Ti3MoCN3 (R3m)

This crystal was derived from Ti3NbCN3 (R3m; itself made from TiN by substitution) by replacing Nb by Mo.

Method
Structure relaxed by PBEsol in a DFT program. Also run on that structure: the hybrid HSE06. Relaxed separately: the machine-learned potential PET-MAD-S 1.6.

Computing times, on virtual CPUs of a shared AMD EPYC server
Method | k-points | One run
PBEsol | 15×15×15 | 2 min on 1 CPU
r2SCAN | 15×15×15 | 2.9 min on 1 CPU
HSE06 | 12×12×12 | 67 s on 16 CPUs
PET-MAD-S 1.6 | n/a | under 1 s on 1 CPU
One run is the wall time to compute the 8-atom cell from scratch, at fixed geometry with those k-points, plus any analysis of its bands, orbitals and charges, which differs between methods.

A machine-learned potential finds that this structure, once disturbed, distorts and gains at least 12 meV per atom. The formation energy's elemental references include diamond-cubic C. HSE06 tends to make a metal's bands too wide and its moments too large, so a GGA is often nearer to measurement. The density of states is a broadened average over interpolated bands, and can be 20% or more from the value at the Fermi level itself.

Structure
The crystal is trigonal (R3m). Its primitive cell in fractional coordinates:
a, b, c = 2.992, 2.992, 10.006 Å; α, β, γ = 90°, 98.6°, 120°
C 0.747 0.8735 0.6205
N 0.2569 0.6284 0.8853
N 0.2482 0.1241 0.3723
N 0.7509 0.3754 0.1263
Ti 0.0038 0.0019 0.0057
Ti 0.9999 0.5 0.4999
Ti 0.4977 0.7489 0.2466
Mo 0.4956 0.2478 0.7434

Properties
Property | Method and value
Formation energy (eV/atom) | PBEsol gives −1.382, PET-MAD-S 1.6 gives −1.436
Volume per atom (Å³) | PBEsol gives 9.55, PET-MAD-S 1.6 gives 9.81
Bulk modulus (GPa) | PBEsol gives 306, PET-MAD-S 1.6 gives 262
Density of states at E_F (states/eV per atom) | PBEsol gives 0.41, HSE06 gives 0.29
Shear modulus (GPa) | PBEsol gives 191, PET-MAD-S 1.6 gives 137

It has no band gap in PBEsol, and the states at the Fermi level are mainly Ti d and Mo d. It has none in HSE06 either.

Stability
At 0 K, PBEsol finds no imaginary vibration at the zone centre, though PET-MAD-S 1.6 finds it unstable, with imaginary vibration in a supercell of 32 atoms (down to 250i cm⁻¹).